Relaxed structures: CaCd2As2

One point defect at a time was put into CaCd2As2: Ca vacancy; Cd-on-As antisite; Cd interstitial. The perfect cell has 30 atoms. Its lattice was held, and the atoms relaxed.

A neutral Ca vacancy in CaCd2As2 (P-3m1), 30-atom cell, relaxed in PBE (VASP):
{"group": "P-31m", "cell": {"a": 7.711, "c": 14.455}, "sites": [["As", "6k", 0, 0.331, 0.617], ["As", "6k", 0, 0.335, 0.1191], ["Ca", "1b", 0, 0, 0.5], ["Ca", "2c", "1/3", "2/3", 0], ["Ca", "2d", "1/3", "2/3", 0.5], ["Cd", "6k", 0, 0.3313, 0.8242], ["Cd", "6k", 0, 0.3368, 0.314]]}

A neutral Cd-on-As antisite in CaCd2As2 (P-3m1), 30-atom cell, spin-polarized, relaxed in PBE (VASP):
{"group": "P31m", "cell": {"a": 7.711, "c": 14.455}, "sites": [["As", "1a", 0, 0, 0.3817], ["As", "2b", "1/3", "2/3", 0.3831], ["As", "2b", "1/3", "2/3", 0.8775], ["As", "3c", 0, 0.6676, 0.615], ["As", "3c", 0, 0.6703, 0.1178], ["Ca", "3c", 0, 0.3315, 0.4993], ["Ca", "3c", 0, 0.3524, 0.0037], ["Cd", "1a", 0, 0, 0.1831], ["Cd", "1a", 0, 0, 0.6856], ["Cd", "1a", 0, 0, 0.8931], ["Cd", "2b", "1/3", "2/3", 0.1848], ["Cd", "2b", "1/3", "2/3", 0.6797], ["Cd", "3c", 0, 0.6661, 0.3177], ["Cd", "3c", 0, 0.6673, 0.8152]]}

A neutral Cd interstitial in CaCd2As2 (P-3m1), 30-atom cell, spin-polarized, relaxed in PBE (VASP):
{"group": "P-31m", "cell": {"a": 7.711, "c": 14.455}, "sites": [["As", "6k", 0, 0.3321, 0.3641], ["As", "6k", 0, 0.3335, 0.8682], ["Ca", "2e", 0, 0, 0.2451], ["Ca", "4h", "1/3", "2/3", 0.2453], ["Cd", "1b", 0, 0, 0.5], ["Cd", "6k", 0, 0.3329, 0.0666], ["Cd", "6k", 0, 0.3477, 0.5747]]}
